Relaxed structures: Ge3Si6C

In Ge3Si6C, a fraction x of the Ge atoms was replaced by Sn. Every composition used one cell of 10 atoms with 3 of these sites, and the atoms and the lattice relaxed.

Ge3Si6C (Cm), relaxed in AM05 (VASP):
{"group": "Cm", "cell": {"a": 12.482, "b": 3.755, "c": 9.231, "beta": 119.5}, "sites": [["C", "2a", 0.0022, 0, 0.7487], ["Ge", "2a", 0.0046, 0, 0.5317], ["Ge", "2a", 0.0831, 0.5, 0.8687], ["Ge", "2a", 0.3265, 0.5, 0.7047], ["Si", "2a", 0.0914, 0.5, 0.1361], ["Si", "2a", 0.1928, 0, 0.2923], ["Si", "2a", 0.2064, 0, 0.5539], ["Si", "2a", 0.2984, 0.5, 0.9452], ["Si", "2a", 0.395, 0, 0.1061], ["Si", "2a", 0.3994, 0, 0.3625]]}

SnGe2Si6C (Cm), relaxed in PBEsol (our DFT code):
{"group": "Cm", "cell": {"a": 12.627, "b": 3.813, "c": 9.346, "beta": 119.2}, "sites": [["C", "2a", 0.4924, 0.5, 0.732], ["Ge", "2a", 0.3234, 0.5, 0.7004], ["Ge", "2a", 0.5, 0.5, 0.5229], ["Si", "2a", 0.0956, 0.5, 0.1522], ["Si", "2a", 0.1954, 0, 0.3015], ["Si", "2a", 0.2043, 0, 0.5577], ["Si", "2a", 0.3104, 0.5, 0.9486], ["Si", "2a", 0.3977, 0, 0.3595], ["Si", "2a", 0.3982, 0, 0.1088], ["Sn", "2a", 0.0827, 0.5, 0.8663]]}

SnGe2Si6C (Cm), relaxed in AM05 (VASP):
{"group": "Cm", "cell": {"a": 12.663, "b": 3.821, "c": 9.368, "beta": 119.22}, "sites": [["C", "2a", 0.493, 0.5, 0.7327], ["Ge", "2a", 0.3232, 0.5, 0.7006], ["Ge", "2a", 0.4998, 0.5, 0.5222], ["Si", "2a", 0.0955, 0.5, 0.1527], ["Si", "2a", 0.1953, 0, 0.3013], ["Si", "2a", 0.2042, 0, 0.557], ["Si", "2a", 0.3106, 0.5, 0.9493], ["Si", "2a", 0.397, 0, 0.3585], ["Si", "2a", 0.3984, 0, 0.1088], ["Sn", "2a", 0.0828, 0.5, 0.8668]]}

SnGe2Si6C (Cm), relaxed in HSE06 (our DFT code):
{"group": "Cm", "cell": {"a": 12.642, "b": 3.816, "c": 9.355, "beta": 119.19}, "sites": [["C", "2a", 0.4925, 0.5, 0.7323], ["Ge", "2a", 0.3234, 0.5, 0.7007], ["Ge", "2a", 0.4999, 0.5, 0.5229], ["Si", "2a", 0.0956, 0.5, 0.1523], ["Si", "2a", 0.1955, 0, 0.3013], ["Si", "2a", 0.2045, 0, 0.5573], ["Si", "2a", 0.3101, 0.5, 0.9489], ["Si", "2a", 0.3976, 0, 0.3592], ["Si", "2a", 0.3985, 0, 0.1087], ["Sn", "2a", 0.0825, 0.5, 0.8665]]}

Sn2GeSi6C (Cm), relaxed in PBEsol (our DFT code):
{"group": "Cm", "cell": {"a": 12.941, "b": 3.845, "c": 9.543, "beta": 119.68}, "sites": [["C", "2a", 0.0169, 0, 0.7687], ["Ge", "2a", 0.0879, 0.5, 0.8798], ["Si", "2a", 0.0869, 0.5, 0.1338], ["Si", "2a", 0.1876, 0, 0.2794], ["Si", "2a", 0.2056, 0, 0.5348], ["Si", "2a", 0.297, 0.5, 0.9584], ["Si", "2a", 0.3869, 0, 0.3454], ["Si", "2a", 0.3954, 0, 0.1062], ["Sn", "2a", 0.0058, 0, 0.5312], ["Sn", "2a", 0.3301, 0.5, 0.7123]]}

Sn2GeSi6C (Cm), relaxed in HSE06 (our DFT code):
{"group": "Cm", "cell": {"a": 12.955, "b": 3.86, "c": 9.548, "beta": 119.77}, "sites": [["C", "2a", 0.0156, 0, 0.7667], ["Ge", "2a", 0.0894, 0.5, 0.8825], ["Si", "2a", 0.0871, 0.5, 0.136], ["Si", "2a", 0.1883, 0, 0.2807], ["Si", "2a", 0.206, 0, 0.5361], ["Si", "2a", 0.2981, 0.5, 0.9577], ["Si", "2a", 0.3874, 0, 0.3459], ["Si", "2a", 0.3948, 0, 0.1058], ["Sn", "2a", 0.0046, 0, 0.5289], ["Sn", "2a", 0.3287, 0.5, 0.7097]]}

Sn3Si6C (Cm), relaxed in PBEsol (our DFT code):
{"group": "Cm", "cell": {"a": 13.13, "b": 3.924, "c": 9.67, "beta": 119.55}, "sites": [["C", "2a", 0.4923, 0.5, 0.2483], ["Si", "2a", 0.1017, 0.5, 0.8902], ["Si", "2a", 0.1154, 0.5, 0.6571], ["Si", "2a", 0.1901, 0, 0.0379], ["Si", "2a", 0.2956, 0.5, 0.4607], ["Si", "2a", 0.3103, 0.5, 0.7116], ["Si", "2a", 0.4099, 0, 0.8493], ["Sn", "2a", 0.1738, 0, 0.2939], ["Sn", "2a", 0.4112, 0, 0.1207], ["Sn", "2a", 0.4998, 0.5, 0.4803]]}

Sn3Si6C (Cm), relaxed in HSE06 (our DFT code):
{"group": "Cm", "cell": {"a": 13.139, "b": 3.928, "c": 9.681, "beta": 119.52}, "sites": [["C", "2a", 0.0072, 0, 0.7512], ["Si", "2a", 0.0904, 0.5, 0.1511], ["Si", "2a", 0.19, 0, 0.2891], ["Si", "2a", 0.2046, 0, 0.5398], ["Si", "2a", 0.3099, 0.5, 0.9618], ["Si", "2a", 0.385, 0, 0.343], ["Si", "2a", 0.3983, 0, 0.1095], ["Sn", "2a", 0.0888, 0.5, 0.8793], ["Sn", "2a", 0.3259, 0.5, 0.7057], ["Sn", "2a", 0.4999, 0.5, 0.5195]]}
